Relaxed structures: SrTiO3

In SrTiO3, one Ti atom in 8 was replaced by Mg, Te or Au. All runs used one cell of 40 atoms, in which the atoms and the lattice relaxed.

SrTiO3 (I4/mcm), relaxed in GAM (VASP):
{"group": "I4/mcm", "cell": {"a": 5.588, "c": 7.932}, "sites": [["O", "4a", 0, 0, 0.25], ["O", "8h", 0.231, 0.269, 0.5], ["Sr", "4b", 0, 0.5, 0.25], ["Ti", "4c", 0, 0, 0]]}

Mg substituting for Ti in SrTiO3 (I4/mcm), 1 in 8, spin-polarized, relaxed in r2SCAN (our DFT code):
{"group": "I4/m", "cell": {"a": 7.841, "c": 15.693}, "sites": [["Mg", "2a", 0, 0, 0], ["O", "4e", 0, 0, 0.131], ["O", "4e", 0, 0, 0.3766], ["O", "8g", 0, 0.5, 0.126], ["O", "8h", 0.0021, 0.7419, 0], ["O", "8h", 0.0022, 0.751, 0.5], ["O", "16i", 0.0037, 0.2509, 0.252], ["Sr", "16i", 0.247, 0.2471, 0.123], ["Ti", "2b", 0, 0, 0.5], ["Ti", "4c", 0, 0.5, 0], ["Ti", "4d", 0, 0.5, 0.25], ["Ti", "4e", 0, 0, 0.2488]]}

Mg substituting for Ti in SrTiO3 (I4/mcm), 1 in 8, spin-polarized, relaxed in PBEsol (our DFT code):
{"group": "I4/m", "cell": {"a": 7.805, "c": 15.633}, "sites": [["Mg", "2a", 0, 0, 0], ["O", "4e", 0, 0, 0.1309], ["O", "4e", 0, 0, 0.3765], ["O", "8g", 0, 0.5, 0.126], ["O", "8h", 0.0073, 0.742, 0], ["O", "8h", 0.0074, 0.751, 0.5], ["O", "16i", 0.0129, 0.2509, 0.2522], ["Sr", "16i", 0.2469, 0.2472, 0.1227], ["Ti", "2b", 0, 0, 0.5], ["Ti", "4c", 0, 0.5, 0], ["Ti", "4d", 0, 0.5, 0.25], ["Ti", "4e", 0, 0, 0.249]]}

Mg substituting for Ti in SrTiO3 (I4/mcm), 1 in 8, spin-polarized, relaxed in GAM (VASP):
{"group": "I4/m", "cell": {"a": 7.941, "c": 15.919}, "sites": [["Mg", "2a", 0, 0, 0], ["O", "4e", 0, 0, 0.1315], ["O", "4e", 0, 0, 0.3772], ["O", "8g", 0, 0.5, 0.1262], ["O", "8h", 0.0035, 0.259, 0], ["O", "8h", 0.0036, 0.2491, 0.5], ["O", "16i", 0.0059, 0.7491, 0.2521], ["Sr", "16i", 0.2482, 0.7517, 0.123], ["Ti", "2b", 0, 0, 0.5], ["Ti", "4c", 0, 0.5, 0], ["Ti", "4d", 0, 0.5, 0.25], ["Ti", "4e", 0, 0, 0.2474]]}

Mg substituting for Ti in SrTiO3 (I4/mcm), 1 in 8, spin-polarized, relaxed in r2SCAN+D3(BJ)-ATM (our DFT code):
{"group": "I4/m", "cell": {"a": 7.822, "c": 15.655}, "sites": [["Mg", "2a", 0, 0, 0], ["O", "4e", 0, 0, 0.1308], ["O", "4e", 0, 0, 0.3766], ["O", "8g", 0, 0.5, 0.1259], ["O", "8h", 0.0018, 0.7422, 0], ["O", "8h", 0.0019, 0.751, 0.5], ["O", "16i", 0.0039, 0.2509, 0.252], ["Sr", "16i", 0.2469, 0.247, 0.123], ["Ti", "2b", 0, 0, 0.5], ["Ti", "4c", 0, 0.5, 0], ["Ti", "4d", 0, 0.5, 0.25], ["Ti", "4e", 0, 0, 0.2488]]}

Te substituting for Ti in SrTiO3 (I4/mcm), 1 in 8, relaxed in r2SCAN (our DFT code):
{"group": "I4/m", "cell": {"a": 7.86, "c": 15.894}, "sites": [["O", "4e", 0, 0, 0.1325], ["O", "4e", 0, 0, 0.3762], ["O", "8g", 0, 0.5, 0.1257], ["O", "8h", 0.041, 0.7512, 0.5], ["O", "8h", 0.0501, 0.7377, 0], ["O", "16i", 0.0125, 0.2502, 0.2524], ["Sr", "16i", 0.2453, 0.7545, 0.3717], ["Te", "2a", 0, 0, 0], ["Ti", "2b", 0, 0, 0.5], ["Ti", "4c", 0, 0.5, 0], ["Ti", "4d", 0, 0.5, 0.25], ["Ti", "4e", 0, 0, 0.2523]]}

Te substituting for Ti in SrTiO3 (I4/mcm), 1 in 8, relaxed in PBEsol (our DFT code):
{"group": "I4/m", "cell": {"a": 7.82, "c": 15.849}, "sites": [["O", "4e", 0, 0, 0.1327], ["O", "4e", 0, 0, 0.3762], ["O", "8g", 0, 0.5, 0.1256], ["O", "8h", 0.0447, 0.7512, 0.5], ["O", "8h", 0.0555, 0.7372, 0], ["O", "16i", 0.0171, 0.2503, 0.2526], ["Sr", "16i", 0.2448, 0.7544, 0.3716], ["Te", "2a", 0, 0, 0], ["Ti", "2b", 0, 0, 0.5], ["Ti", "4c", 0, 0.5, 0], ["Ti", "4d", 0, 0.5, 0.25], ["Ti", "4e", 0, 0, 0.2525]]}

Te substituting for Ti in SrTiO3 (I4/mcm), 1 in 8, relaxed in GAM (VASP):
{"group": "I4/m", "cell": {"a": 7.962, "c": 16.075}, "sites": [["O", "4e", 0, 0, 0.1318], ["O", "4e", 0, 0, 0.3762], ["O", "8g", 0, 0.5, 0.1258], ["O", "8h", 0.0401, 0.751, 0.5], ["O", "8h", 0.048, 0.7386, 0], ["O", "16i", 0.0148, 0.2501, 0.2522], ["Sr", "16i", 0.2447, 0.2448, 0.372], ["Te", "2a", 0, 0, 0], ["Ti", "2b", 0, 0, 0.5], ["Ti", "4c", 0, 0.5, 0], ["Ti", "4d", 0, 0.5, 0.25], ["Ti", "4e", 0, 0, 0.2513]]}

Te substituting for Ti in SrTiO3 (I4/mcm), 1 in 8, relaxed in r2SCAN+D3(BJ)-ATM (our DFT code):
{"group": "I4/m", "cell": {"a": 7.84, "c": 15.862}, "sites": [["O", "4e", 0, 0, 0.1324], ["O", "4e", 0, 0, 0.3761], ["O", "8g", 0, 0.5, 0.1257], ["O", "8h", 0.0419, 0.7512, 0.5], ["O", "8h", 0.0511, 0.7377, 0], ["O", "16i", 0.013, 0.2502, 0.2523], ["Sr", "16i", 0.2454, 0.7543, 0.3717], ["Te", "2a", 0, 0, 0], ["Ti", "2b", 0, 0, 0.5], ["Ti", "4c", 0, 0.5, 0], ["Ti", "4d", 0, 0.5, 0.25], ["Ti", "4e", 0, 0, 0.2524]]}

Au substituting for Ti in SrTiO3 (I4/mcm), 1 in 8, spin-polarized, relaxed in r2SCAN (our DFT code):
{"group": "I4/m", "cell": {"a": 7.842, "c": 15.71}, "sites": [["Au", "2a", 0, 0, 0], ["O", "4e", 0, 0, 0.1266], ["O", "4e", 0, 0, 0.3743], ["O", "8g", 0, 0.5, 0.1258], ["O", "8h", 0.0321, 0.7518, 0.5], ["O", "8h", 0.0387, 0.7388, 0], ["O", "16i", 0.014, 0.2496, 0.2509], ["Sr", "16i", 0.2489, 0.7506, 0.3735], ["Ti", "2b", 0, 0, 0.5], ["Ti", "4c", 0, 0.5, 0], ["Ti", "4d", 0, 0.5, 0.25], ["Ti", "4e", 0, 0, 0.2521]]}

Au substituting for Ti in SrTiO3 (I4/mcm), 1 in 8, spin-polarized, relaxed in PBEsol (our DFT code):
{"group": "I4/m", "cell": {"a": 7.801, "c": 15.658}, "sites": [["Au", "2a", 0, 0, 0], ["O", "4e", 0, 0, 0.1267], ["O", "4e", 0, 0, 0.3744], ["O", "8g", 0, 0.5, 0.1257], ["O", "8h", 0.0357, 0.7517, 0.5], ["O", "8h", 0.044, 0.739, 0], ["O", "16i", 0.0194, 0.2497, 0.251], ["Sr", "16i", 0.2481, 0.7513, 0.3733], ["Ti", "2b", 0, 0, 0.5], ["Ti", "4c", 0, 0.5, 0], ["Ti", "4d", 0, 0.5, 0.25], ["Ti", "4e", 0, 0, 0.2515]]}

Au substituting for Ti in SrTiO3 (I4/mcm), 1 in 8, spin-polarized, relaxed in GAM (VASP):
{"group": "I4/m", "cell": {"a": 7.951, "c": 15.937}, "sites": [["Au", "2a", 0, 0, 0], ["O", "4e", 0, 0, 0.1267], ["O", "4e", 0, 0, 0.374], ["O", "8g", 0, 0.5, 0.126], ["O", "8h", 0.036, 0.7526, 0.5], ["O", "8h", 0.0441, 0.7361, 0], ["O", "16i", 0.016, 0.2496, 0.251], ["Sr", "16i", 0.2494, 0.7504, 0.3732], ["Ti", "2b", 0, 0, 0.5], ["Ti", "4c", 0, 0.5, 0], ["Ti", "4d", 0, 0.5, 0.25], ["Ti", "4e", 0, 0, 0.253]]}

Au substituting for Ti in SrTiO3 (I4/mcm), 1 in 8, spin-polarized, relaxed in r2SCAN+D3(BJ)-ATM (our DFT code):
{"group": "I4/m", "cell": {"a": 7.823, "c": 15.678}, "sites": [["Au", "2a", 0, 0, 0], ["O", "4e", 0, 0, 0.1266], ["O", "4e", 0, 0, 0.3744], ["O", "8g", 0, 0.5, 0.1258], ["O", "8h", 0.0326, 0.7518, 0.5], ["O", "8h", 0.0392, 0.7389, 0], ["O", "16i", 0.0147, 0.2496, 0.2509], ["Sr", "16i", 0.2489, 0.7506, 0.3735], ["Ti", "2b", 0, 0, 0.5], ["Ti", "4c", 0, 0.5, 0], ["Ti", "4d", 0, 0.5, 0.25], ["Ti", "4e", 0, 0, 0.2521]]}

Au substituting for Ti in SrTiO3 (I4/mcm), 1 in 8, spin-polarized, relaxed in WC (SIESTA):
{"group": "I4/m", "cell": {"a": 7.824, "c": 15.71}, "sites": [["Au", "2a", 0, 0, 0], ["O", "4e", 0, 0, 0.1279], ["O", "4e", 0, 0, 0.3746], ["O", "8g", 0, 0.5, 0.1258], ["O", "8h", 0.0346, 0.7516, 0.5], ["O", "8h", 0.0441, 0.738, 0], ["O", "16i", 0.0135, 0.2498, 0.2513], ["Sr", "16i", 0.2487, 0.7506, 0.373], ["Ti", "2b", 0, 0, 0.5], ["Ti", "4c", 0, 0.5, 0], ["Ti", "4d", 0, 0.5, 0.25], ["Ti", "4e", 0, 0, 0.2524]]}
